Relaxed structures: TiSi2

In TiSi2, one Ti atom in 12 was replaced by In, Sb or Pb. All runs used one cell of 36 atoms, in which the atoms and the lattice relaxed.

In substituting for Ti in TiSi2 (Fddd), 1 in 12, relaxed in r2SCAN:
{"group": "C222", "cell": {"a": 8.615, "b": 14.339, "c": 8.318}, "sites": [["In", "2c", 0, 0.5, 0.5], ["Si", "4i", 0, 0, 0.3426], ["Si", "4j", 0, 0.5, 0.1453], ["Si", "4k", 0.25, 0.25, 0.5825], ["Si", "4k", 0.25, 0.25, 0.9098], ["Si", "8l", 0.0021, 0.1646, 0.84], ["Si", "8l", 0.006, 0.3227, 0.6752], ["Si", "8l", 0.2378, 0.0875, 0.3963], ["Si", "8l", 0.2487, 0.4172, 0.0886], ["Ti", "2a", 0, 0, 0], ["Ti", "4g", 0, 0.3328, 0], ["Ti", "4h", 0, 0.1666, 0.5], ["Ti", "4k", 0.25, 0.25, 0.2498], ["Ti", "8l", 0.2482, 0.418, 0.7496]]}

In substituting for Ti in TiSi2 (Fddd), 1 in 12, relaxed in PBEsol:
{"group": "C222", "cell": {"a": 8.595, "b": 14.284, "c": 8.251}, "sites": [["In", "2c", 0, 0.5, 0.5], ["Si", "4i", 0, 0, 0.3408], ["Si", "4j", 0, 0.5, 0.1471], ["Si", "4k", 0.25, 0.25, 0.5818], ["Si", "4k", 0.25, 0.25, 0.9114], ["Si", "8l", 0.002, 0.1645, 0.8386], ["Si", "8l", 0.0048, 0.3234, 0.675], ["Si", "8l", 0.2382, 0.0874, 0.3994], ["Si", "8l", 0.249, 0.4172, 0.0874], ["Ti", "2a", 0, 0, 0], ["Ti", "4g", 0, 0.3329, 0], ["Ti", "4h", 0, 0.167, 0.5], ["Ti", "4k", 0.25, 0.25, 0.2499], ["Ti", "8l", 0.2482, 0.4178, 0.749]]}

In substituting for Ti in TiSi2 (Fddd), 1 in 12, relaxed in HSE06:
{"group": "C222", "cell": {"a": 8.577, "b": 14.292, "c": 8.319}, "sites": [["In", "2c", 0, 0.5, 0.5], ["Si", "4i", 0, 0, 0.3429], ["Si", "4j", 0, 0.5, 0.1459], ["Si", "4k", 0.25, 0.25, 0.5821], ["Si", "4k", 0.25, 0.25, 0.9115], ["Si", "8l", 0.0024, 0.1645, 0.8395], ["Si", "8l", 0.0056, 0.3233, 0.6752], ["Si", "8l", 0.2375, 0.0876, 0.3958], ["Si", "8l", 0.2487, 0.4172, 0.0876], ["Ti", "2a", 0, 0, 0], ["Ti", "4g", 0, 0.3329, 0], ["Ti", "4h", 0, 0.1666, 0.5], ["Ti", "4k", 0.25, 0.25, 0.2504], ["Ti", "8l", 0.2481, 0.4182, 0.7497]]}

Sb substituting for Ti in TiSi2 (Fddd), 1 in 12, relaxed in r2SCAN:
{"group": "C222", "cell": {"a": 8.661, "b": 14.346, "c": 8.318}, "sites": [["Sb", "2c", 0, 0.5, 0.5], ["Si", "4i", 0, 0, 0.342], ["Si", "4j", 0, 0.5, 0.1426], ["Si", "4k", 0.25, 0.25, 0.5825], ["Si", "4k", 0.25, 0.25, 0.9086], ["Si", "8l", 0.0025, 0.1643, 0.8408], ["Si", "8l", 0.0067, 0.3206, 0.6791], ["Si", "8l", 0.2355, 0.0869, 0.4], ["Si", "8l", 0.249, 0.4172, 0.0903], ["Ti", "2a", 0, 0, 0], ["Ti", "4g", 0, 0.3333, 0], ["Ti", "4h", 0, 0.1679, 0.5], ["Ti", "4k", 0.25, 0.25, 0.2497], ["Ti", "8l", 0.2481, 0.4178, 0.7487]]}

Sb substituting for Ti in TiSi2 (Fddd), 1 in 12, relaxed in PBEsol:
{"group": "C222", "cell": {"a": 8.639, "b": 14.295, "c": 8.255}, "sites": [["Sb", "2c", 0, 0.5, 0.5], ["Si", "4i", 0, 0, 0.3403], ["Si", "4j", 0, 0.5, 0.1445], ["Si", "4k", 0.25, 0.25, 0.582], ["Si", "4k", 0.25, 0.25, 0.9104], ["Si", "8l", 0.0023, 0.1643, 0.8391], ["Si", "8l", 0.005, 0.322, 0.678], ["Si", "8l", 0.2361, 0.087, 0.4021], ["Si", "8l", 0.2493, 0.417, 0.0882], ["Ti", "2a", 0, 0, 0], ["Ti", "4g", 0, 0.3334, 0], ["Ti", "4h", 0, 0.1682, 0.5], ["Ti", "4k", 0.25, 0.25, 0.2494], ["Ti", "8l", 0.2483, 0.4176, 0.7487]]}

Sb substituting for Ti in TiSi2 (Fddd), 1 in 12, relaxed in HSE06:
{"group": "C222", "cell": {"a": 8.628, "b": 14.3, "c": 8.306}, "sites": [["Sb", "2c", 0, 0.5, 0.5], ["Si", "4i", 0, 0, 0.3413], ["Si", "4j", 0, 0.5, 0.1432], ["Si", "4k", 0.25, 0.25, 0.5825], ["Si", "4k", 0.25, 0.25, 0.9101], ["Si", "8l", 0.0027, 0.1643, 0.84], ["Si", "8l", 0.0056, 0.3216, 0.6783], ["Si", "8l", 0.2352, 0.0869, 0.401], ["Si", "8l", 0.2492, 0.4171, 0.0891], ["Ti", "2a", 0, 0, 0], ["Ti", "4g", 0, 0.3335, 0], ["Ti", "4h", 0, 0.1682, 0.5], ["Ti", "4k", 0.25, 0.25, 0.2503], ["Ti", "8l", 0.2479, 0.4179, 0.7486]]}

Pb substituting for Ti in TiSi2 (Fddd), 1 in 12, relaxed in r2SCAN:
{"group": "C222", "cell": {"a": 8.676, "b": 14.365, "c": 8.366}, "sites": [["Pb", "2c", 0, 0.5, 0.5], ["Si", "4i", 0, 0, 0.3441], ["Si", "4j", 0, 0.5, 0.1414], ["Si", "4k", 0.25, 0.25, 0.5808], ["Si", "4k", 0.25, 0.25, 0.9079], ["Si", "8l", 0.0024, 0.1639, 0.8413], ["Si", "8l", 0.0083, 0.319, 0.6804], ["Si", "8l", 0.2327, 0.0882, 0.3926], ["Si", "8l", 0.2483, 0.4173, 0.0893], ["Ti", "2a", 0, 0, 0], ["Ti", "4g", 0, 0.3329, 0], ["Ti", "4h", 0, 0.1672, 0.5], ["Ti", "4k", 0.25, 0.25, 0.2488], ["Ti", "8l", 0.2487, 0.418, 0.7503]]}

Pb substituting for Ti in TiSi2 (Fddd), 1 in 12, relaxed in PBEsol:
{"group": "C222", "cell": {"a": 8.654, "b": 14.306, "c": 8.29}, "sites": [["Pb", "2c", 0, 0.5, 0.5], ["Si", "4i", 0, 0, 0.3417], ["Si", "4j", 0, 0.5, 0.1432], ["Si", "4k", 0.25, 0.25, 0.5805], ["Si", "4k", 0.25, 0.25, 0.9099], ["Si", "8l", 0.0023, 0.1639, 0.8397], ["Si", "8l", 0.0064, 0.3203, 0.6793], ["Si", "8l", 0.2333, 0.0881, 0.3964], ["Si", "8l", 0.2488, 0.4173, 0.0879], ["Ti", "2a", 0, 0, 0], ["Ti", "4g", 0, 0.3331, 0], ["Ti", "4h", 0, 0.1676, 0.5], ["Ti", "4k", 0.25, 0.25, 0.2488], ["Ti", "8l", 0.2487, 0.4177, 0.7496]]}

Pb substituting for Ti in TiSi2 (Fddd), 1 in 12, relaxed in HSE06:
{"group": "C222", "cell": {"a": 8.636, "b": 14.312, "c": 8.355}, "sites": [["Pb", "2c", 0, 0.5, 0.5], ["Si", "4i", 0, 0, 0.3445], ["Si", "4j", 0, 0.5, 0.142], ["Si", "4k", 0.25, 0.25, 0.5809], ["Si", "4k", 0.25, 0.25, 0.9094], ["Si", "8l", 0.0028, 0.1639, 0.8404], ["Si", "8l", 0.0071, 0.3201, 0.679], ["Si", "8l", 0.2329, 0.0883, 0.393], ["Si", "8l", 0.2485, 0.4172, 0.0883], ["Ti", "2a", 0, 0, 0], ["Ti", "4g", 0, 0.3331, 0], ["Ti", "4h", 0, 0.1672, 0.5], ["Ti", "4k", 0.25, 0.25, 0.2496], ["Ti", "8l", 0.2483, 0.4182, 0.7501]]}
